Relaxed structures: Ti4Mo3

Hydrostatic pressure was applied to Ti4Mo3. The atoms and the lattice relaxed at each pressure.

Ti4Mo3 (Cm), at 5 GPa, relaxed in r2SCAN:
{"group": "Cm", "cell": {"a": 9.938, "b": 3.147, "c": 7.109, "beta": 99.07}, "sites": [["Mo", "2a", 0.2125, 0.5, 0.1189], ["Mo", "2a", 0.345, 0.5, 0.5476], ["Mo", "2a", 0.4131, 0, 0.268], ["Ti", "2a", 0.0009, 0, 0], ["Ti", "2a", 0.0396, 0.5, 0.6872], ["Ti", "2a", 0.1358, 0, 0.402], ["Ti", "2a", 0.273, 0, 0.8337]]}

Ti4Mo3 (Cm), at 5 GPa, relaxed in PBEsol:
{"group": "Cm", "cell": {"a": 9.852, "b": 3.121, "c": 7.033, "beta": 99.06}, "sites": [["Mo", "2a", 0.2107, 0.5, 0.1182], ["Mo", "2a", 0.3456, 0.5, 0.5487], ["Mo", "2a", 0.4138, 0, 0.268], ["Ti", "2a", 0.0419, 0.5, 0.6882], ["Ti", "2a", 0.1359, 0, 0.4022], ["Ti", "2a", 0.273, 0, 0.8342], ["Ti", "2a", 0.4991, 0.5, 0.998]]}

Ti4Mo3 (Cm), at 5 GPa, relaxed in HSE06:
{"group": "Cm", "cell": {"a": 9.931, "b": 3.132, "c": 7.106, "beta": 98.71}, "sites": [["Mo", "2a", 0.2148, 0.5, 0.1197], ["Mo", "2a", 0.3443, 0.5, 0.5461], ["Mo", "2a", 0.4133, 0, 0.2688], ["Ti", "2a", 0.0035, 0, 0.0026], ["Ti", "2a", 0.0358, 0.5, 0.6856], ["Ti", "2a", 0.1357, 0, 0.4004], ["Ti", "2a", 0.2725, 0, 0.8343]]}

Ti4Mo3 (Cm), at 10 GPa, relaxed in r2SCAN:
{"group": "Cm", "cell": {"a": 9.854, "b": 3.123, "c": 7.037, "beta": 99.09}, "sites": [["Mo", "2a", 0.2115, 0.5, 0.1182], ["Mo", "2a", 0.345, 0.5, 0.5487], ["Mo", "2a", 0.4135, 0, 0.2681], ["Ti", "2a", 0.0001, 0, 0.9987], ["Ti", "2a", 0.041, 0.5, 0.6878], ["Ti", "2a", 0.1358, 0, 0.4022], ["Ti", "2a", 0.2729, 0, 0.8337]]}

Ti4Mo3 (Cm), at 10 GPa, relaxed in PBEsol:
{"group": "Cm", "cell": {"a": 9.765, "b": 3.097, "c": 6.968, "beta": 99.12}, "sites": [["Mo", "2a", 0.2098, 0.5, 0.1177], ["Mo", "2a", 0.3455, 0.5, 0.5498], ["Mo", "2a", 0.4142, 0, 0.2679], ["Ti", "2a", 0.0433, 0.5, 0.6888], ["Ti", "2a", 0.1358, 0, 0.4026], ["Ti", "2a", 0.2729, 0, 0.8341], ["Ti", "2a", 0.4983, 0.5, 0.9965]]}

Ti4Mo3 (Cm), at 10 GPa, relaxed in HSE06:
{"group": "Cm", "cell": {"a": 9.844, "b": 3.109, "c": 7.042, "beta": 98.77}, "sites": [["Mo", "2a", 0.2139, 0.5, 0.119], ["Mo", "2a", 0.3443, 0.5, 0.5471], ["Mo", "2a", 0.4136, 0, 0.2688], ["Ti", "2a", 0.0029, 0, 0.0014], ["Ti", "2a", 0.037, 0.5, 0.6863], ["Ti", "2a", 0.1356, 0, 0.4008], ["Ti", "2a", 0.2725, 0, 0.834]]}

Ti4Mo3 (Cm), at 15 GPa, relaxed in r2SCAN:
{"group": "Cm", "cell": {"a": 9.773, "b": 3.101, "c": 6.975, "beta": 99.17}, "sites": [["Mo", "2a", 0.2106, 0.5, 0.1177], ["Mo", "2a", 0.345, 0.5, 0.5497], ["Mo", "2a", 0.414, 0, 0.268], ["Ti", "2a", 0.0423, 0.5, 0.6884], ["Ti", "2a", 0.1357, 0, 0.4026], ["Ti", "2a", 0.2728, 0, 0.8337], ["Ti", "2a", 0.4994, 0.5, 0.9975]]}

Ti4Mo3 (Cm), at 15 GPa, relaxed in PBEsol:
{"group": "Cm", "cell": {"a": 9.687, "b": 3.075, "c": 6.909, "beta": 99.16}, "sites": [["Mo", "2a", 0.209, 0.5, 0.1173], ["Mo", "2a", 0.3454, 0.5, 0.5507], ["Mo", "2a", 0.4147, 0, 0.2679], ["Ti", "2a", 0.0445, 0.5, 0.6893], ["Ti", "2a", 0.1357, 0, 0.4029], ["Ti", "2a", 0.2729, 0, 0.8342], ["Ti", "2a", 0.4977, 0.5, 0.9951]]}

Ti4Mo3 (Cm), at 15 GPa, relaxed in HSE06:
{"group": "Cm", "cell": {"a": 9.767, "b": 3.088, "c": 6.982, "beta": 98.83}, "sites": [["Mo", "2a", 0.2131, 0.5, 0.1185], ["Mo", "2a", 0.3442, 0.5, 0.548], ["Mo", "2a", 0.4139, 0, 0.2688], ["Ti", "2a", 0.0023, 0, 0.0003], ["Ti", "2a", 0.0382, 0.5, 0.6868], ["Ti", "2a", 0.1357, 0, 0.4012], ["Ti", "2a", 0.2725, 0, 0.8339]]}
